Relaxed structures: Nb3Si2

In Nb3Si2, one Si atom in 12 was replaced by Ag or Cd. All runs used one cell of 30 atoms, in which the atoms and the lattice relaxed.

Nb3Si2 (P4/mbm), relaxed in r2SCAN+D3(BJ)-ATM:
{"group": "P4/mbm", "cell": {"a": 6.709, "c": 3.493}, "sites": [["Nb", "2a", 0, 0, 0], ["Nb", "4h", 0.1717, 0.6717, 0.5], ["Si", "4g", 0.1271, 0.3729, 0]]}

Nb3Si2 (P4/mbm), relaxed in HSE03:
{"group": "P4/mbm", "cell": {"a": 6.702, "c": 3.501}, "sites": [["Nb", "2a", 0, 0, 0], ["Nb", "4h", 0.1717, 0.6717, 0.5], ["Si", "4g", 0.1277, 0.3723, 0]]}

Ag substituting for Si in Nb3Si2 (P4/mbm), 1 in 12, relaxed in r2SCAN:
{"group": "Amm2", "cell": {"a": 10.514, "b": 9.592, "c": 9.557}, "sites": [["Ag", "2a", 0, 0, 0.8739], ["Nb", "2b", 0.5, 0, 0.3273], ["Nb", "2b", 0.5, 0, 0.673], ["Nb", "4c", 0.1667, 0, 0.3272], ["Nb", "4c", 0.1715, 0, 0.6627], ["Nb", "4d", 0, 0.245, 0.2488], ["Nb", "4e", 0.5, 0.1713, 0.9985], ["Nb", "8f", 0.1707, 0.1787, 0.007], ["Nb", "8f", 0.3337, 0.2495, 0.7499], ["Si", "2a", 0, 0, 0.1265], ["Si", "4c", 0.3286, 0, 0.8731], ["Si", "4c", 0.3337, 0, 0.1265], ["Si", "4d", 0, 0.1269, 0.501], ["Si", "8f", 0.3362, 0.1258, 0.499]]}

Ag substituting for Si in Nb3Si2 (P4/mbm), 1 in 12, relaxed in PBEsol:
{"group": "Amm2", "cell": {"a": 10.421, "b": 9.546, "c": 9.519}, "sites": [["Ag", "2a", 0, 0, 0.8735], ["Nb", "2b", 0.5, 0, 0.3274], ["Nb", "2b", 0.5, 0, 0.6726], ["Nb", "4c", 0.1667, 0, 0.3277], ["Nb", "4c", 0.1713, 0, 0.6625], ["Nb", "4d", 0, 0.2453, 0.2489], ["Nb", "4e", 0.5, 0.1706, 0.9986], ["Nb", "8f", 0.1706, 0.1778, 0.007], ["Nb", "8f", 0.3338, 0.2495, 0.7499], ["Si", "2a", 0, 0, 0.1266], ["Si", "4c", 0.3285, 0, 0.8725], ["Si", "4c", 0.3337, 0, 0.1271], ["Si", "4d", 0, 0.1276, 0.5009], ["Si", "8f", 0.3363, 0.1265, 0.499]]}

Ag substituting for Si in Nb3Si2 (P4/mbm), 1 in 12, relaxed in r2SCAN+D3(BJ)-ATM:
{"group": "Amm2", "cell": {"a": 10.472, "b": 9.564, "c": 9.531}, "sites": [["Ag", "2a", 0, 0, 0.8739], ["Nb", "2b", 0.5, 0, 0.3272], ["Nb", "2b", 0.5, 0, 0.6731], ["Nb", "4c", 0.1667, 0, 0.3272], ["Nb", "4c", 0.1715, 0, 0.6627], ["Nb", "4d", 0, 0.2451, 0.2488], ["Nb", "4e", 0.5, 0.1713, 0.9986], ["Nb", "8f", 0.1707, 0.1787, 0.0069], ["Nb", "8f", 0.3337, 0.2495, 0.7499], ["Si", "2a", 0, 0, 0.1265], ["Si", "4c", 0.3285, 0, 0.8732], ["Si", "4c", 0.3337, 0, 0.1264], ["Si", "4d", 0, 0.1268, 0.501], ["Si", "8f", 0.3362, 0.1257, 0.4991]]}

Ag substituting for Si in Nb3Si2 (P4/mbm), 1 in 12, relaxed in HSE06:
{"group": "Amm2", "cell": {"a": 10.489, "b": 9.552, "c": 9.511}, "sites": [["Ag", "2a", 0, 0, 0.874], ["Nb", "2b", 0.5, 0, 0.3272], ["Nb", "2b", 0.5, 0, 0.6733], ["Nb", "4c", 0.1666, 0, 0.3269], ["Nb", "4c", 0.1716, 0, 0.6626], ["Nb", "4d", 0, 0.2446, 0.2487], ["Nb", "4e", 0.5, 0.1716, 0.9985], ["Nb", "8f", 0.1707, 0.1792, 0.007], ["Nb", "8f", 0.3336, 0.2494, 0.7499], ["Si", "2a", 0, 0, 0.1269], ["Si", "4c", 0.3285, 0, 0.8727], ["Si", "4c", 0.3337, 0, 0.127], ["Si", "4d", 0, 0.1272, 0.5012], ["Si", "8f", 0.3361, 0.1261, 0.499]]}

Ag substituting for Si in Nb3Si2 (P4/mbm), 1 in 12, relaxed in HSE03:
{"group": "Amm2", "cell": {"a": 10.493, "b": 9.56, "c": 9.519}, "sites": [["Ag", "2a", 0, 0, 0.8739], ["Nb", "2b", 0.5, 0, 0.3273], ["Nb", "2b", 0.5, 0, 0.6732], ["Nb", "4c", 0.1666, 0, 0.3271], ["Nb", "4c", 0.1716, 0, 0.6625], ["Nb", "4d", 0, 0.2446, 0.2486], ["Nb", "4e", 0.5, 0.1714, 0.9985], ["Nb", "8f", 0.1707, 0.179, 0.0072], ["Nb", "8f", 0.3336, 0.2494, 0.7498], ["Si", "2a", 0, 0, 0.1269], ["Si", "4c", 0.3285, 0, 0.8727], ["Si", "4c", 0.3337, 0, 0.1269], ["Si", "4d", 0, 0.1273, 0.5011], ["Si", "8f", 0.3362, 0.1261, 0.499]]}

Cd substituting for Si in Nb3Si2 (P4/mbm), 1 in 12, relaxed in r2SCAN:
{"group": "Amm2", "cell": {"a": 10.519, "b": 9.609, "c": 9.58}, "sites": [["Cd", "2a", 0, 0, 0.871], ["Nb", "2b", 0.5, 0, 0.3269], ["Nb", "2b", 0.5, 0, 0.6728], ["Nb", "4c", 0.1677, 0, 0.3286], ["Nb", "4c", 0.1729, 0, 0.6609], ["Nb", "4d", 0, 0.2426, 0.2478], ["Nb", "4e", 0.5, 0.1709, 0.999], ["Nb", "8f", 0.1712, 0.1787, 0.0077], ["Nb", "8f", 0.3341, 0.2494, 0.7498], ["Si", "2a", 0, 0, 0.1303], ["Si", "4c", 0.329, 0, 0.873], ["Si", "4c", 0.3338, 0, 0.1267], ["Si", "4d", 0, 0.1271, 0.5011], ["Si", "8f", 0.3369, 0.1261, 0.4987]]}

Cd substituting for Si in Nb3Si2 (P4/mbm), 1 in 12, relaxed in PBEsol:
{"group": "Amm2", "cell": {"a": 10.425, "b": 9.564, "c": 9.54}, "sites": [["Cd", "2a", 0, 0, 0.8707], ["Nb", "2b", 0.5, 0, 0.327], ["Nb", "2b", 0.5, 0, 0.6726], ["Nb", "4c", 0.1677, 0, 0.329], ["Nb", "4c", 0.1728, 0, 0.6606], ["Nb", "4d", 0, 0.2429, 0.248], ["Nb", "4e", 0.5, 0.1701, 0.9989], ["Nb", "8f", 0.1712, 0.1779, 0.0078], ["Nb", "8f", 0.3341, 0.2495, 0.7498], ["Si", "2a", 0, 0, 0.1302], ["Si", "4c", 0.3288, 0, 0.8724], ["Si", "4c", 0.3337, 0, 0.1273], ["Si", "4d", 0, 0.1278, 0.501], ["Si", "8f", 0.3371, 0.1269, 0.4987]]}

Cd substituting for Si in Nb3Si2 (P4/mbm), 1 in 12, relaxed in r2SCAN+D3(BJ)-ATM:
{"group": "Amm2", "cell": {"a": 10.479, "b": 9.581, "c": 9.552}, "sites": [["Cd", "2a", 0, 0, 0.8711], ["Nb", "2b", 0.5, 0, 0.3269], ["Nb", "2b", 0.5, 0, 0.673], ["Nb", "4c", 0.1677, 0, 0.3285], ["Nb", "4c", 0.1728, 0, 0.661], ["Nb", "4d", 0, 0.2428, 0.2479], ["Nb", "4e", 0.5, 0.1709, 0.999], ["Nb", "8f", 0.1712, 0.1788, 0.0075], ["Nb", "8f", 0.3341, 0.2495, 0.7498], ["Si", "2a", 0, 0, 0.1302], ["Si", "4c", 0.329, 0, 0.8731], ["Si", "4c", 0.3338, 0, 0.1266], ["Si", "4d", 0, 0.127, 0.5011], ["Si", "8f", 0.3369, 0.126, 0.4988]]}

Cd substituting for Si in Nb3Si2 (P4/mbm), 1 in 12, relaxed in HSE06:
{"group": "Amm2", "cell": {"a": 10.498, "b": 9.567, "c": 9.533}, "sites": [["Cd", "2a", 0, 0, 0.8709], ["Nb", "2b", 0.5, 0, 0.3268], ["Nb", "2b", 0.5, 0, 0.673], ["Nb", "4c", 0.1675, 0, 0.3285], ["Nb", "4c", 0.173, 0, 0.6608], ["Nb", "4d", 0, 0.2423, 0.2477], ["Nb", "4e", 0.5, 0.1713, 0.9991], ["Nb", "8f", 0.1711, 0.1792, 0.0078], ["Nb", "8f", 0.334, 0.2493, 0.7497], ["Si", "2a", 0, 0, 0.1307], ["Si", "4c", 0.3292, 0, 0.8726], ["Si", "4c", 0.3337, 0, 0.1271], ["Si", "4d", 0, 0.1274, 0.5012], ["Si", "8f", 0.3369, 0.1265, 0.4986]]}

Cd substituting for Si in Nb3Si2 (P4/mbm), 1 in 12, relaxed in HSE03:
{"group": "Amm2", "cell": {"a": 10.499, "b": 9.575, "c": 9.542}, "sites": [["Cd", "2a", 0, 0, 0.8709], ["Nb", "2b", 0.5, 0, 0.3268], ["Nb", "2b", 0.5, 0, 0.6728], ["Nb", "4c", 0.1676, 0, 0.3285], ["Nb", "4c", 0.173, 0, 0.6607], ["Nb", "4d", 0, 0.2423, 0.2477], ["Nb", "4e", 0.5, 0.1711, 0.999], ["Nb", "8f", 0.1712, 0.179, 0.008], ["Nb", "8f", 0.3341, 0.2494, 0.7497], ["Si", "2a", 0, 0, 0.1306], ["Si", "4c", 0.3291, 0, 0.8726], ["Si", "4c", 0.3338, 0, 0.1271], ["Si", "4d", 0, 0.1275, 0.5012], ["Si", "8f", 0.3369, 0.1265, 0.4986]]}
